Relaxed structures: TiCo4Al5

One point defect at a time was put into TiCo4Al5: Ti vacancy; Co-on-Ti antisite; Ti-on-Co antisite (site 2 of 2). The perfect cell has 40 atoms. Its lattice was held, and the atoms relaxed.

TiCo4Al5 (P4/mmm), relaxed in PBEsol:
{"group": "P4/mmm", "cell": {"a": 2.81, "c": 15.381}, "sites": [["Al", "1d", 0.5, 0.5, 0.5], ["Al", "2h", 0.5, 0.5, 0.1293], ["Al", "2h", 0.5, 0.5, 0.3146], ["Co", "2g", 0, 0, 0.2227], ["Co", "2g", 0, 0, 0.4079], ["Ti", "1a", 0, 0, 0]]}

A neutral Ti vacancy in TiCo4Al5 (P4/mmm), 40-atom cell, relaxed in PBEsol:
{"group": "I4/mmm", "cell": {"a": 5.619, "c": 30.761}, "sites": [["Al", "8f", 0.25, 0.25, 0.25], ["Al", "16m", 0.2479, 0.2479, 0.0634], ["Al", "16m", 0.2497, 0.2497, 0.3433], ["Co", "4e", 0, 0, 0.1114], ["Co", "4e", 0, 0, 0.2038], ["Co", "4e", 0, 0, 0.2964], ["Co", "4e", 0, 0, 0.3894], ["Co", "8g", 0, 0.5, 0.1097], ["Co", "8g", 0, 0.5, 0.2034], ["Ti", "2b", 0, 0, 0.5], ["Ti", "4c", 0, 0.5, 0]]}

A neutral Co-on-Ti antisite in TiCo4Al5 (P4/mmm), 40-atom cell, spin-polarized, relaxed in PBEsol:
{"group": "I4/mmm", "cell": {"a": 5.619, "c": 30.761}, "sites": [["Al", "8f", 0.25, 0.25, 0.25], ["Al", "16m", 0.2454, 0.2454, 0.0631], ["Al", "16m", 0.2495, 0.2495, 0.3434], ["Co", "2a", 0, 0, 0], ["Co", "4e", 0, 0, 0.1118], ["Co", "4e", 0, 0, 0.204], ["Co", "4e", 0, 0, 0.2966], ["Co", "4e", 0, 0, 0.3902], ["Co", "8g", 0, 0.5, 0.1093], ["Co", "8g", 0, 0.5, 0.2034], ["Ti", "2b", 0, 0, 0.5], ["Ti", "4c", 0, 0.5, 0]]}

A neutral Ti-on-Co antisite (site 2 of 2) in TiCo4Al5 (P4/mmm), 40-atom cell, relaxed in PBEsol:
{"group": "I4mm", "cell": {"a": 5.619, "c": 30.761}, "sites": [["Al", "8c", 0.2393, 0.2393, 0.6542], ["Al", "8c", 0.2412, 0.2412, 0.7527], ["Al", "8c", 0.2471, 0.2471, 0.0628], ["Al", "8c", 0.2484, 0.2484, 0.3443], ["Al", "8c", 0.25, 0.25, 0.9359], ["Co", "2a", 0, 0, 0.112], ["Co", "2a", 0, 0, 0.2962], ["Co", "2a", 0, 0, 0.39], ["Co", "2a", 0, 0, 0.6071], ["Co", "2a", 0, 0, 0.7041], ["Co", "2a", 0, 0, 0.7993], ["Co", "2a", 0, 0, 0.8899], ["Co", "4b", 0, 0.5, 0.1089], ["Co", "4b", 0, 0.5, 0.204], ["Co", "4b", 0, 0.5, 0.2981], ["Co", "4b", 0, 0.5, 0.3898], ["Ti", "2a", 0, 0, 0.203], ["Ti", "2a", 0, 0, 0.4993], ["Ti", "2a", 0, 0, 0.9993], ["Ti", "4b", 0, 0.5, 0.4993]]}
